Relaxed structures: Sn3Ge5S3Se5

Sheets with different numbers of (001) layers were taken from layered Sn3Ge5S3Se5, stacked as in the bulk. Indices refer to the conventional cell of the ordered crystal (Pm). Each sheet stands free in vacuum, and its atoms and in-plane lattice relaxed.

A sheet of Sn3Ge5S3Se5 (Pm), 1 layer, relaxed in rev-vdW-DF2 (VASP):
16
Lattice="8.7132 0 0 0 3.9528 0 0 0 21.5088" pbc="T T F"
Ge 2.603 0 6.569
Ge 7.028 0 6.612
Se 4.364 1.976 6.601
S 8.609 1.976 6.801
S 6.461 0 8.965
Se 2.311 0 9.09
Ge 4.864 1.976 9.116
Sn 0.356 1.976 9.37
Sn 4.044 0 12.053
Sn 8.401 0 12.174
Se 2.1 1.976 12.435
Se 6.447 1.976 12.367
S 4.386 0 14.664
Se 0.007 0 14.902
Ge 5.959 1.976 14.879
Ge 1.767 1.976 14.974

A sheet of Sn3Ge5S3Se5 (Pm), 2 layers, relaxed in rev-vdW-DF2 (VASP):
32
Lattice="8.7142 0 0 0 3.9475 0 0 0 32.6238" pbc="T T F"
Ge 2.602 0 6.554
Ge 7.023 0 6.589
Se 4.364 1.974 6.586
S 8.606 1.974 6.764
S 6.459 0 8.95
Se 2.31 0 9.076
Ge 4.86 1.974 9.103
Sn 0.351 1.974 9.336
Sn 4.006 0 12.049
Sn 8.325 0 12.083
Se 2.07 1.974 12.434
Se 6.402 1.974 12.44
S 4.334 0 14.7
Se 8.685 0 14.801
Ge 1.702 1.974 14.998
Ge 5.88 1.974 15.003
Ge 2.767 0 17.646
Ge 7.067 0 17.645
Se 0.083 1.974 17.834
S 4.33 1.974 17.886
S 2.203 0 20.056
Se 6.721 0 20.195
Ge 0.635 1.974 20.336
Sn 4.789 1.974 20.487
Sn 8.469 0 23.177
Sn 4.114 0 23.29
Se 2.159 1.974 23.491
Se 6.525 1.974 23.558
S 0.1 0 25.793
Se 4.434 0 26.021
Ge 1.672 1.974 26.007
Ge 6.194 1.974 26.097
